Relaxed structures: SiGe

In SiGe, one Si atom in 16 was replaced by B, P or Bi. All runs used one cell of 32 atoms, in which the atoms and the lattice relaxed.

B substituting for Si in SiGe (F-43m), 1 in 16, relaxed in PBEsol (GPAW):
{"group": "I-43m", "cell": {"a": 11.012}, "sites": [["B", "2a", 0, 0, 0], ["Ge", "8c", 0.1113, 0.1113, 0.8887], ["Ge", "24g", 0.1254, 0.3732, 0.6268], ["Si", "6b", 0, 0, 0.5], ["Si", "24g", 0.0016, 0.2459, 0.7541]]}

P substituting for Si in SiGe (F-43m), 1 in 16, relaxed in PBEsol (GPAW):
{"group": "I-43m", "cell": {"a": 11.094}, "sites": [["Ge", "8c", 0.1255, 0.1255, 0.8745], ["Ge", "24g", 0.1244, 0.3743, 0.6257], ["P", "2a", 0, 0, 0], ["Si", "6b", 0, 0, 0.5], ["Si", "24g", 0.0019, 0.2497, 0.2497]]}

Bi substituting for Si in SiGe (F-43m), 1 in 16, relaxed in PBEsol (GPAW):
{"group": "I-43m", "cell": {"a": 11.19}, "sites": [["Bi", "2a", 0, 0, 0], ["Ge", "8c", 0.1393, 0.1393, 0.8607], ["Ge", "24g", 0.1234, 0.1234, 0.3752], ["Si", "6b", 0, 0, 0.5], ["Si", "24g", 0.0013, 0.2534, 0.2534]]}
